Relaxed structures: CaPd2InGa

Films of CaPd2InGa with (100) faces were cut to different thicknesses. Each has the bulk's composition, and bare surfaces. Indices refer to the conventional cell of the ordered crystal (P4/nmm). The in-plane lattice was held at the bulk's, and all atoms relaxed.

CaPd2InGa (P4/nmm), relaxed in PBEsol:
{"group": "P4/nmm", "origin": 2, "cell": {"a": 4.342, "c": 10.598}, "sites": [["Ca", "2c", 0.25, 0.25, 0.7677], ["Ga", "2c", 0.25, 0.25, 0.1156], ["In", "2b", 0.25, 0.75, 0.5], ["Pd", "2a", 0.25, 0.75, 0], ["Pd", "2c", 0.25, 0.25, 0.3447]]}

The (100) surface of CaPd2InGa (P4/nmm), 4.3 Å film, relaxed in r2SCAN:
10
Lattice="4.3976 0 0 0 10.548 0 0 0 15.1711" pbc="T T F"
Ga 0 1.153 6.244
In 2.199 5.162 6.47
Pd 0 3.599 6.626
Pd 2.199 0.045 6.69
Ca 0 8.208 6.836
Ca 2.199 2.34 8.335
Pd 2.199 6.949 8.545
Pd 0 10.503 8.481
In 0 5.386 8.701
Ga 2.199 9.395 8.927

The (100) surface of CaPd2InGa (P4/nmm), 4.3 Å film, relaxed in PBEsol:
10
Lattice="4.3423 0 0 0 10.5981 0 0 0 15.1711" pbc="T T F"
Ga 0 1.163 6.225
In 2.171 5.147 6.484
Pd 2.171 0.022 6.695
Pd 0 3.584 6.688
Ca 0 8.28 6.832
Ca 2.171 2.318 8.339
Pd 2.171 7.014 8.483
Pd 0 10.576 8.476
In 0 5.451 8.687
Ga 2.171 9.435 8.946

The (100) surface of CaPd2InGa (P4/nmm), 6.5 Å film, relaxed in r2SCAN:
15
Lattice="4.3976 0 0 0 10.548 0 0 0 17.3422" pbc="T T F"
Ga 0 1.156 6.312
In 2.199 5.231 6.377
Pd 0 3.6 6.494
Pd 2.199 0.209 6.762
Ca 0 8.131 6.76
Ca 2.199 2.51 8.671
In 0 5.16 8.671
Pd 2.199 6.827 8.671
Ga 2.199 9.268 8.671
Pd 0 10.546 8.671
Pd 2.199 0.209 10.58
Ca 0 8.131 10.582
Pd 0 3.6 10.848
Ga 0 1.156 11.03
In 2.199 5.231 10.965

The (100) surface of CaPd2InGa (P4/nmm), 6.5 Å film, relaxed in PBEsol:
15
Lattice="4.3423 0 0 0 10.5981 0 0 0 17.3422" pbc="T T F"
Ga 0 1.186 6.333
In 2.171 5.248 6.391
Pd 0 3.618 6.519
Pd 2.171 0.207 6.796
Ca 0 8.163 6.796
Ca 2.171 2.533 8.671
In 0 5.197 8.671
Pd 2.171 6.858 8.671
Ga 2.171 9.285 8.671
Pd 0 10.588 8.671
Pd 2.171 0.207 10.546
Ca 0 8.163 10.546
Pd 0 3.618 10.823
Ga 0 1.186 11.009
In 2.171 5.248 10.951

The (100) surface of CaPd2InGa (P4/nmm), 8.7 Å film, relaxed in r2SCAN:
20
Lattice="4.3976 0 0 0 10.548 0 0 0 19.5132" pbc="T T F"
In 2.199 5.131 6.294
Ga 0 1.1 6.398
Pd 0 3.557 6.518
Ca 0 8.15 6.737
Pd 2.199 0.096 6.786
Pd 2.199 6.796 8.503
Ca 2.199 2.47 8.631
In 0 5.184 8.658
Pd 0 10.476 8.704
Ga 2.199 9.222 8.762
Pd 2.199 0.072 10.809
Ga 0 1.326 10.751
In 2.199 5.364 10.855
Ca 0 8.078 10.883
Pd 0 3.752 11.01
Pd 0 10.452 12.727
Ca 2.199 2.398 12.776
Pd 2.199 6.991 12.995
Ga 2.199 9.448 13.115
In 0 5.417 13.22

The (100) surface of CaPd2InGa (P4/nmm), 8.7 Å film, relaxed in PBEsol:
20
Lattice="4.3423 0 0 0 10.5981 0 0 0 19.5132" pbc="T T F"
In 2.171 5.132 6.324
Ga 0 1.099 6.428
Pd 0 3.546 6.554
Pd 2.171 0.067 6.835
Ca 0 8.193 6.779
Pd 2.171 6.818 8.502
Ca 2.171 2.485 8.633
In 0 5.197 8.662
Pd 0 10.51 8.724
Ga 2.171 9.23 8.798
Ga 0 1.368 10.716
Pd 2.171 0.088 10.789
In 2.171 5.401 10.851
Ca 0 8.113 10.881
Pd 0 3.78 11.011
Ca 2.171 2.405 12.734
Pd 0 10.531 12.678
Pd 2.171 7.052 12.959
Ga 2.171 9.499 13.085
In 0 5.466 13.19
